Relaxed structures: SnGe5N8

A uniaxial stress strained SnGe5N8 along [001]. Positive strain is tensile. The atoms and the rest of the lattice relaxed, so that the only stress is the imposed one.

SnGe5N8 (F-43m), -1.6% uniaxial strain along [001], relaxed in PBE (GPAW):
{"group": "I-4m2", "cell": {"a": 6.019, "c": 8.33}, "sites": [["Ge", "2c", 0, 0.5, 0.25], ["Ge", "8i", 0, 0.2521, 0.8746], ["N", "8i", 0, 0.2318, 0.1177], ["N", "8i", 0, 0.2793, 0.6375], ["Sn", "2b", 0, 0, 0.5]]}

SnGe5N8 (F-43m), -0.8% uniaxial strain along [001], relaxed in PBE (GPAW):
{"group": "I-4m2", "cell": {"a": 6.002, "c": 8.398}, "sites": [["Ge", "2c", 0, 0.5, 0.25], ["Ge", "8i", 0, 0.2519, 0.8744], ["N", "8i", 0, 0.2323, 0.117], ["N", "8i", 0, 0.2786, 0.6383], ["Sn", "2b", 0, 0, 0.5]]}

SnGe5N8 (F-43m), +0.8% uniaxial strain along [001], relaxed in PBE (GPAW):
{"group": "I-4m2", "cell": {"a": 5.971, "c": 8.534}, "sites": [["Ge", "2c", 0, 0.5, 0.25], ["Ge", "8i", 0, 0.2514, 0.8739], ["N", "8i", 0, 0.2333, 0.1159], ["N", "8i", 0, 0.2774, 0.6396], ["Sn", "2b", 0, 0, 0.5]]}

SnGe5N8 (F-43m), +1.6% uniaxial strain along [001], relaxed in PBE (GPAW):
{"group": "I-4m2", "cell": {"a": 5.956, "c": 8.601}, "sites": [["Ge", "2c", 0, 0.5, 0.25], ["Ge", "8i", 0, 0.2512, 0.8737], ["N", "8i", 0, 0.2338, 0.1154], ["N", "8i", 0, 0.2768, 0.6402], ["Sn", "2b", 0, 0, 0.5]]}

SnGe5N8 (F-43m), +1.6% uniaxial strain along [001], other dimensions held, relaxed in PBE (GPAW):
{"group": "I-4m2", "cell": {"a": 5.986, "c": 8.601}, "sites": [["Ge", "2c", 0, 0.5, 0.25], ["Ge", "8i", 0, 0.2514, 0.8737], ["N", "8i", 0, 0.2333, 0.1156], ["N", "8i", 0, 0.2773, 0.64], ["Sn", "2b", 0, 0, 0.5]]}
